Relaxed structures: PbGe

Films of PbGe with (110) faces were cut to different thicknesses. Each has the bulk's composition, and bare surfaces. The in-plane lattice was held at the bulk's, and all atoms relaxed.

The (110) surface of PbGe (F-43m), 4.6 Å film, relaxed in PBE (GPAW):
4
Lattice="6.4269 0 0 0 4.5445 0 0 0 15.2782" pbc="T T F"
Ge 1.36 0 6.169
Pb 0.246 2.272 7.312
Pb 3.46 0 7.967
Ge 4.574 2.272 9.109

The (110) surface of PbGe (F-43m), 18.2 Å film, relaxed in PBE (GPAW):
16
Lattice="6.4269 0 0 0 4.5445 0 0 0 28.9476" pbc="T T F"
Ge 1.733 0 6.192
Pb 0.36 2.272 7.045
Pb 3.077 0 8.692
Ge 4.706 2.272 8.845
Ge 1.552 0 11.03
Pb 6.366 2.272 11.096
Pb 3.158 0 13.303
Ge 4.757 2.272 13.377
Ge 1.543 0 15.571
Pb 6.372 2.272 15.645
Pb 3.152 0 17.852
Ge 4.765 2.272 17.918
Ge 1.493 0 20.102
Pb 6.29 2.272 20.255
Pb 3.573 0 21.902
Ge 4.946 2.272 22.756
